Relaxed structures: TiRhCoCu

In TiRhCoCu, every Rh atom was replaced by Ru, Ag, Ir or Pt. Each began in the structure of TiRhCoCu, and the atoms and the lattice relaxed within its symmetry.

TiAgCoCu (Pmmm), held on the lattice of TiRhCoCu, spin-polarized, relaxed in PBEsol (VASP):
{"group": "Pmmm", "cell": {"a": 3.481, "b": 3.754, "c": 3.78}, "sites": [["Ag", "1f", 0.5, 0.5, 0], ["Co", "1d", 0.5, 0, 0.5], ["Cu", "1g", 0, 0.5, 0.5], ["Ti", "1a", 0, 0, 0]]}
